Relaxed structures: RbScO2

The crystal structure of RbScO2 at 3 GPa was changed from P63/mmc to I-42d or P4/nmm. The composition was held, and the atoms and the lattice relaxed at 3 GPa within each structure's symmetry.

RbScO2 (P63/mmc), at 3 GPa, relaxed in r2SCAN (our DFT code):
{"group": "P6_3/mmc", "cell": {"a": 3.223, "c": 12.659}, "sites": [["O", "4f", "1/3", "2/3", 0.5848], ["Rb", "2c", "1/3", "2/3", 0.25], ["Sc", "2a", 0, 0, 0]]}

RbScO2 (P63/mmc), at 3 GPa, relaxed in r2SCAN+D3(BJ) (our DFT code):
{"group": "P6_3/mmc", "cell": {"a": 3.211, "c": 12.605}, "sites": [["O", "4f", "1/3", "2/3", 0.5851], ["Rb", "2c", "1/3", "2/3", 0.25], ["Sc", "2a", 0, 0, 0]]}

RbScO2 (P63/mmc), at 3 GPa, relaxed in MS-B86bl (VASP):
{"group": "P6_3/mmc", "cell": {"a": 3.268, "c": 12.798}, "sites": [["O", "4f", "1/3", "2/3", 0.5846], ["Rb", "2c", "1/3", "2/3", 0.25], ["Sc", "2a", 0, 0, 0]]}

RbScO2 (P63/mmc), at 3 GPa, relaxed in LDA (SIESTA):
{"group": "P6_3/mmc", "cell": {"a": 3.178, "c": 12.378}, "sites": [["O", "4f", "1/3", "2/3", 0.5858], ["Rb", "2c", "1/3", "2/3", 0.25], ["Sc", "2a", 0, 0, 0]]}

RbScO2 (I-42d), at 3 GPa, relaxed in r2SCAN (our DFT code):
{"group": "I-42d", "cell": {"a": 5.949, "c": 8.1}, "sites": [["O", "8d", 0.1336, 0.75, 0.625], ["Rb", "4a", 0, 0, 0], ["Sc", "4b", 0, 0, 0.5]]}

RbScO2 (I-42d), at 3 GPa, relaxed in PBEsol (VASP):
{"group": "I-42d", "cell": {"a": 5.911, "c": 8.086}, "sites": [["O", "8d", 0.1369, 0.75, 0.625], ["Rb", "4a", 0, 0, 0], ["Sc", "4b", 0, 0, 0.5]]}

RbScO2 (I-42d), at 3 GPa, relaxed in r2SCAN+D3(BJ) (our DFT code):
{"group": "I-42d", "cell": {"a": 5.943, "c": 7.982}, "sites": [["O", "8d", 0.136, 0.75, 0.625], ["Rb", "4a", 0, 0, 0], ["Sc", "4b", 0, 0, 0.5]]}

RbScO2 (I-42d), at 3 GPa, relaxed in LDA (SIESTA):
{"group": "I-42d", "cell": {"a": 5.87, "c": 7.828}, "sites": [["O", "8d", 0.1411, 0.75, 0.625], ["Rb", "4a", 0, 0, 0], ["Sc", "4b", 0, 0, 0.5]]}

RbScO2 (P4/nmm), at 3 GPa, relaxed in r2SCAN (our DFT code):
{"group": "P4/nmm", "origin": 2, "cell": {"a": 3.974, "c": 8.514}, "sites": [["O", "2a", 0.25, 0.75, 0], ["O", "2c", 0.25, 0.25, 0.3053], ["Rb", "2c", 0.25, 0.25, 0.6338], ["Sc", "2c", 0.25, 0.25, 0.0886]]}

RbScO2 (P4/nmm), at 3 GPa, relaxed in PBEsol (VASP):
{"group": "P4/nmm", "origin": 2, "cell": {"a": 3.956, "c": 8.466}, "sites": [["O", "2a", 0.25, 0.75, 0], ["O", "2c", 0.25, 0.25, 0.3073], ["Rb", "2c", 0.25, 0.25, 0.6345], ["Sc", "2c", 0.25, 0.25, 0.0891]]}

RbScO2 (P4/nmm), at 3 GPa, relaxed in r2SCAN+D3(BJ) (our DFT code):
{"group": "P4/nmm", "origin": 2, "cell": {"a": 3.962, "c": 8.46}, "sites": [["O", "2a", 0.25, 0.75, 0], ["O", "2c", 0.25, 0.25, 0.3067], ["Rb", "2c", 0.25, 0.25, 0.6341], ["Sc", "2c", 0.25, 0.25, 0.089]]}

RbScO2 (P4/nmm), at 3 GPa, relaxed in MS-B86bl (VASP):
{"group": "P4/nmm", "origin": 2, "cell": {"a": 4.019, "c": 8.714}, "sites": [["O", "2a", 0.25, 0.75, 0], ["O", "2c", 0.25, 0.25, 0.3029], ["Rb", "2c", 0.25, 0.25, 0.6343], ["Sc", "2c", 0.25, 0.25, 0.0881]]}

RbScO2 (P4/nmm), at 3 GPa, relaxed in LDA (SIESTA):
{"group": "P4/nmm", "origin": 2, "cell": {"a": 3.909, "c": 8.345}, "sites": [["O", "2a", 0.25, 0.75, 0], ["O", "2c", 0.25, 0.25, 0.31], ["Rb", "2c", 0.25, 0.25, 0.635], ["Sc", "2c", 0.25, 0.25, 0.0901]]}
